LaAlGa2O6 (R3)

LaAlGa2O6 was built from InAl3O6 (R3; itself made from Al2O3 by substitution) by replacing 66.7% of the Al by Ga in an ordered pattern, then replacing In by La.

The geometry is from PBEsol (Quantum ESPRESSO, 50 Ry cutoff) under symmetry constraints. Single-point runs followed with G0W0@PBE (VASP). Values from the machine-learned potential MACE-MPA-0 follow a separate relaxation.

Computing times, on virtual CPUs of a shared server
Method | k-points | One run
PBEsol (Quantum ESPRESSO) | 6×6×6 | 3.2 min on 2 CPUs
r2SCAN (VASP) | 6×6×6 | not given
HSE06 (VASP) | 3×3×3 | not given
G0W0@PBE (VASP) | 3×3×3 | not given
MACE-MPA-0 | n/a | under 1 s on 1 CPU
One run is the wall time to compute the 10-atom cell from scratch, at fixed geometry with those k-points, plus any analysis of its bands, orbitals and charges, which differs between methods.

The G0W0@PBE gap is rough, as its k-mesh is coarse. In PBEsol, the valence edge lies off the points of symmetry and was only roughly located, which at times puts the hole mass 10% or more off.

The crystal is trigonal (R3). Its primitive cell in extended XYZ format, in Å:
10
Lattice="-3.9997 2.7051 2.6075 -0.4292 5.4708 0 -3.9997 2.7051 -2.6075" pbc="T T T"
O -4.794 3.727 -0.823
O -2.41 2.478 -1.382
O -2.442 5.548 -0.894
O -3.57 4.675 1.717
O -1.004 3.567 0.355
O -2.896 2.102 1.026
Ga -7.117 9.188 0
Ga -3.035 3.918 0
Al -1.3 1.678 0
La -5.145 6.643 0

Property | Method and value
Band gap (eV) | PBEsol gives 3.02, G0W0@PBE gives 4.79
Formation energy (eV/atom) | PBEsol gives −2.535, MACE-MPA-0 gives −2.595
Volume per atom (Å³) | PBEsol gives 10.81, MACE-MPA-0 gives 11.17
Bulk modulus (GPa) | MACE-MPA-0 gives 166
Harmonic-mean electron mass (m_e) | PBEsol gives 0.324
Harmonic-mean hole mass (m_e) | PBEsol gives 1.95

In PBEsol the gap is indirect; the valence edge is mainly O p; the conduction edge is mainly Ga s and O s.

At 0 K, MACE-MPA-0 finds no imaginary vibration in a supercell of 80 atoms.